Relaxed structures: Mg2Cd2S3Se

One point defect at a time was put into Mg2Cd2S3Se: Mg vacancy (next to 4 S); Mg vacancy (next to 3 S and 1 Se); Mg interstitial. The perfect cell has 32 atoms. Its lattice was held, and the atoms relaxed.

Mg2Cd2S3Se (Cm), relaxed in r2SCAN:
{"group": "Cm", "cell": {"a": 15.197, "b": 4.138, "c": 7.16, "beta": 118.02}, "sites": [["Cd", "2a", 0.0075, 0, 0.6654], ["Cd", "2a", 0.2429, 0, 0.5718], ["Mg", "2a", 0.2515, 0.5, 0.087], ["Mg", "2a", 0.4981, 0, 0.1762], ["S", "2a", 0.1813, 0.5, 0.3376], ["S", "2a", 0.1969, 0, 0.8727], ["S", "2a", 0.4372, 0.5, 0.2651], ["Se", "2a", 0.4386, 0, 0.7783]]}

A neutral Mg vacancy (next to 4 S) in Mg2Cd2S3Se (Cm), 32-atom cell, spin-polarized, relaxed in r2SCAN:
31
Lattice="-3.3607 -4.1378 6.322 -3.3607 4.1378 6.322 -11.8364 -4.1378 -6.3143" pbc="T T T"
Cd -9.979 -4.132 -2.724
Cd -6.332 -2.069 -2.246
Cd -13.991 -4.104 -2.112
S -11.773 -3.851 -0.966
Mg -4.096 -0.015 0.549
Mg -11.615 -2.069 0.702
Mg -8.214 -4.165 1.143
Mg -8.214 0.028 1.143
S -9.392 -2.069 1.727
S -1.888 -0.02 1.675
S -13.691 -6.207 2.203
S -13.587 -2.069 2.164
S -5.966 -0.017 2.16
Cd -13.34 -4.143 3.598
Cd -5.795 -2.069 3.646
Cd -5.893 2.069 3.607
Cd -17.352 -4.171 4.21
Cd -9.694 -2.069 4.243
Se -11.105 -4.157 4.942
Se -11.105 0.02 4.941
Se -3.62 2.069 4.931
Se -3.502 -2.069 4.968
S -15.134 -4.425 5.356
S -7.512 -2.069 5.541
S -7.578 2.069 5.518
Mg -7.457 0.015 6.871
Mg -4 2.069 7.449
Mg -4.061 -2.069 7.476
S -12.768 -2.069 7.949
S -5.248 0.02 7.997
S -9.326 0.017 8.482

A neutral Mg vacancy (next to 4 S) in Mg2Cd2S3Se (Cm), 32-atom cell, spin-polarized, relaxed in PBEsol (doubtful):
31
Lattice="-3.3506 -4.1216 6.2727 -3.3506 4.1216 6.2727 -11.78 -4.1216 -6.2539" pbc="T T T"
Cd -10.026 -4.05 -2.704
Cd -6.301 -2.061 -2.217
Cd -13.87 -4.122 -2.052
S -11.717 -3.99 -0.865
Mg -4.068 -0.006 0.544
Mg -11.606 -2.061 0.637
Mg -8.194 -4.15 1.14
Mg -8.194 0.028 1.14
Mg -15.747 -6.182 1.204
Mg -15.742 -2.061 1.168
S -9.375 -2.061 1.705
S -1.866 -0.01 1.682
S -13.493 -6.182 2.084
S -13.514 -2.061 2.202
S -5.941 -0.007 2.151
Cd -13.377 -4.193 3.569
Cd -5.807 -2.061 3.602
Cd -5.833 2.061 3.586
Cd -17.22 -4.121 4.221
Cd -9.703 -2.061 4.192
Se -11.095 -4.152 4.879
Se -3.535 -2.061 4.9
Se -11.095 0.031 4.879
Se -3.557 2.061 4.887
S -15.068 -4.253 5.408
S -7.521 -2.061 5.467
S -7.535 2.061 5.458
Mg -7.418 0.006 6.817
S -12.744 -2.061 7.895
S -5.216 0.01 7.954
S -9.292 0.007 8.423

A neutral Mg vacancy (next to 3 S and 1 Se) in Mg2Cd2S3Se (Cm), 32-atom cell, spin-polarized, relaxed in r2SCAN:
31
Lattice="-3.3607 -4.1378 6.322 -3.3607 4.1378 6.322 -11.8364 -4.1378 -6.3143" pbc="T T T"
Cd -10.07 -4.08 -2.885
Cd -6.393 -2.069 -2.204
Cd -13.995 -4.295 -1.99
S -11.697 -4.129 -0.919
Mg -11.552 -6.207 0.414
Mg -11.582 -2.069 0.439
Mg -4.155 -0.087 0.603
Mg -15.633 -2.069 0.966
Mg -8.185 -4.104 1.098
Mg -8.185 -0.034 1.098
S -9.429 -2.069 1.678
S -2.062 -0.493 1.829
S -13.543 -6.207 1.882
S -13.46 -2.069 2.033
S -6 -4.053 2.257
S -6 -0.085 2.257
Cd -13.43 -4.195 3.437
Cd -5.853 2.069 3.614
Cd -5.77 -2.069 3.889
Cd -9.719 -2.069 4.212
Cd -17.356 -3.981 4.332
Se -3.487 2.069 4.773
Se -11.179 -4.149 4.871
Se -11.179 0.011 4.871
S -15.058 -4.146 5.403
Se -3.533 -2.069 5.518
S -7.613 2.069 5.457
S -7.598 -2.069 5.668
Mg -7.516 0.087 6.925
S -12.737 -2.069 7.932
S -5.423 0.493 8.151

A neutral Mg vacancy (next to 3 S and 1 Se) in Mg2Cd2S3Se (Cm), 32-atom cell, spin-polarized, relaxed in PBEsol:
31
Lattice="-3.3506 -4.1216 6.2727 -3.3506 4.1216 6.2727 -11.78 -4.1216 -6.2539" pbc="T T T"
Cd -10.054 -4.058 -2.819
Cd -13.935 -4.198 -2.088
Cd -6.331 -2.061 -2.137
S -11.695 -4.116 -0.892
Mg -11.541 -6.182 0.452
Mg -11.612 -2.061 0.472
Mg -4.07 -0.031 0.6
Mg -8.15 -4.094 1.128
Mg -8.15 -0.028 1.128
S -9.419 -2.061 1.663
S -1.902 -0.101 1.716
S -13.475 -6.182 1.961
S -13.469 -2.061 2.095
S -5.943 -0.059 2.235
Cd -13.404 -4.185 3.454
Cd -5.8 2.061 3.614
Cd -5.726 -2.061 3.808
Cd -17.285 -4.046 4.185
Cd -9.708 -2.061 4.164
Se -11.139 -4.14 4.847
Se -11.139 0.018 4.847
Se -3.506 2.061 4.872
Se -3.497 -2.061 5.287
S -15.046 -4.127 5.381
S -7.587 -2.061 5.529
S -7.551 2.061 5.451
Mg -7.42 0.031 6.873
Mg -3.956 2.061 7.395
S -12.703 -2.061 7.913
S -5.253 0.101 7.988
S -9.294 0.059 8.508

A neutral Mg interstitial in Mg2Cd2S3Se (Cm), 32-atom cell, relaxed in r2SCAN:
33
Lattice="-3.3607 -4.1378 6.322 -3.3607 4.1378 6.322 -11.8364 -4.1378 -6.3143" pbc="T T T"
Cd -10.065 -4.084 -2.677
Cd -6.4 -2.006 -2.022
S -11.902 -4.204 -0.904
Mg -12 -2.006 0.19
Mg -11.715 -6.144 0.591
S -9.686 -2.006 0.797
Mg -3.911 -0.074 0.759
Mg -8.377 -3.99 1.055
Mg -15.68 -2.006 1.12
Mg -8.377 -0.023 1.055
S -1.701 -0.023 1.757
S -6.077 0.232 1.976
S -13.476 -2.006 2.135
S -13.625 -6.144 2.159
Cd -9.457 -2.006 3.415
Cd -13.426 -4.066 3.645
Cd -6.738 -2.006 3.556
Cd -5.804 2.132 3.713
Cd -2.292 -0.143 4.213
Se -4.027 -2.006 4.738
Se -10.992 -3.858 4.847
Se -10.992 -0.154 4.847
Se -3.471 2.132 4.897
S -15.262 -3.946 5.418
S -7.538 2.132 5.576
S -7.248 -2.006 6.159
Mg -9.613 -2.006 6.549
Mg -7.272 0.199 7.081
Mg -4.099 -2.006 7.349
S -12.826 -2.006 8.019
S -5.062 0.148 8.079
S -9.438 -0.107 8.298
Cd -5.653 0.268 10.535

A neutral Mg interstitial in Mg2Cd2S3Se (Cm), 32-atom cell, relaxed in PBEsol:
33
Lattice="-3.3506 -4.1216 6.2727 -3.3506 4.1216 6.2727 -11.78 -4.1216 -6.2539" pbc="T T T"
Cd -10.022 -4.062 -2.617
Cd -6.356 -1.998 -2.007
S -11.863 -4.202 -0.887
Mg -12.01 -1.998 0.178
Mg -11.65 -6.12 0.623
S -9.673 -1.998 0.726
Mg -3.886 -0.068 0.736
Mg -8.329 -3.944 1.095
Mg -15.606 -1.998 1.146
Mg -8.329 -0.053 1.095
S -1.693 -0.012 1.749
S -6.022 0.23 1.993
S -13.557 -6.12 2.19
S -13.411 -1.998 2.176
Cd -9.481 -1.998 3.352
Cd -6.754 -1.998 3.465
Cd -13.373 -4.056 3.656
Cd -5.743 2.123 3.701
Cd -2.293 -0.165 4.18
Se -4.042 -1.998 4.683
Se -10.938 -3.849 4.809
Se -10.938 -0.147 4.809
Se -3.419 2.123 4.868
S -15.213 -3.917 5.385
S -7.498 2.123 5.512
S -7.236 -1.998 6.036
Mg -9.608 -1.998 6.493
Mg -7.237 0.193 7.009
Mg -4.063 -1.998 7.291
S -12.741 -1.998 7.971
S -5.044 0.137 8.022
S -9.373 -0.105 8.266
Cd -5.644 0.29 10.453
